Relaxed structures: Ba2ZrO4

In Ba2ZrO4, a fraction x of the Zr atoms was replaced by Hf. Every composition used one cell of 14 atoms with 2 of these sites, and the atoms and the lattice relaxed.

Ba4HfZrO8 (Cmmm), relaxed in PBEsol (GPAW):
{"group": "Cmmm", "cell": {"a": 5.888, "b": 13.402, "c": 5.888}, "sites": [["Ba", "4i", 0, 0.3529, 0], ["Ba", "4j", 0, 0.1469, 0.5], ["Hf", "2a", 0, 0, 0], ["O", "4i", 0, 0.1569, 0], ["O", "4j", 0, 0.3428, 0.5], ["O", "8o", 0.2498, 0, 0.2497], ["Zr", "2c", 0, 0.5, 0.5]]}

Ba4HfZrO8 (Cmmm), relaxed in r2SCAN (VASP):
{"group": "Cmmm", "cell": {"a": 5.904, "b": 13.475, "c": 5.904}, "sites": [["Ba", "4i", 0, 0.3522, 0], ["Ba", "4j", 0, 0.1473, 0.5], ["Hf", "2a", 0, 0, 0], ["O", "4i", 0, 0.1557, 0], ["O", "4j", 0, 0.3428, 0.5], ["O", "8o", 0.2486, 0, 0.2484], ["Zr", "2c", 0, 0.5, 0.5]]}
